Crystal record: TaWMo2 (F-43m)

The starting structure is that of W (Im-3m), with 1/2 of the W replaced by Mo and 1/4 of the W replaced by Ta in one ordered arrangement.

Quantum ESPRESSO relaxed the cell in PBEsol, with GBRV 1.5 ultrasoft PBEsol pseudopotentials, cutoffs of 50 Ry for the orbitals and 400 Ry for the density, and Gaussian smearing of 0.1 eV. A copy was also relaxed with the machine-learned potential PET-MAD-S 1.6.

Computing times, on virtual CPUs of a shared server
Method | k-points | One run
PBEsol (Quantum ESPRESSO) | 10×10×10 | 1.7 min on 2 CPUs
revTPSS (VASP) | 10×10×10 | not given
PET-MAD-S 1.6 | n/a | under 1 s on 1 CPU
One run is the wall time to compute the 4-atom cell from scratch, at fixed geometry with those k-points, plus any analysis of its bands, orbitals and charges, which differs between methods.

The plasma energy is the unscreened one, from the bands' slopes on the Fermi surface, which was sampled on a fine grid of its own, and not on the k-mesh. It is not the plasmon's energy, which is shifted by transitions between bands. Among metals that have been measured, Drude fits to optical data mostly come within 10% of such values for simple and noble metals. They are up to about 40% lower for transition metals and their compounds, and lower still for strongly correlated ones. Spin-orbit coupling can matter with Ta and W: in tests on metals with 5d elements, it lowered the plasma energy by 5% typically and 17% at most. The product ρλ of resistivity and mean free path follows from the Fermi surface alone, which was sampled on a fine grid of its own, and not on the k-mesh. It assumes one mean free path λ for all electrons, and gives neither ρ nor λ by itself. The smaller it is, the less resistivity a thin film's or wire's surfaces add. As a guide to real films it is rough: among metals that have been measured, fits to resistivity against thickness match it for some, and are larger for most, at times tenfold. Spin-orbit coupling can matter with Ta and W: in tests on W and Pt, it raised ρλ by 10 to 25%.

Cubic, F-43m (No. 216), with a = 6.331 Å
Mo 4a (0, 0, 0), 4c (1/4, 1/4, 1/4)
Ta 4b (0, 0, 1/2)
W 4d (1/4, 1/4, 3/4)

At 0 K, PET-MAD-S 1.6 finds no imaginary vibration in a supercell of 32 atoms.

Formation energy (eV/atom): PBEsol gives −0.097, PET-MAD-S 1.6 gives −0.066
Volume per atom (Å³): PBEsol gives 15.86, PET-MAD-S 1.6 gives 16.25
Drude plasma energy (mean over directions), in eV: PBEsol gives 7.11
Resistivity times mean free path, ρλ (mean over directions), in 10⁻¹⁶ Ω m²: PBEsol gives 8.53

It has no band gap in PBEsol, and the states at the Fermi level are mainly Mo d and W d.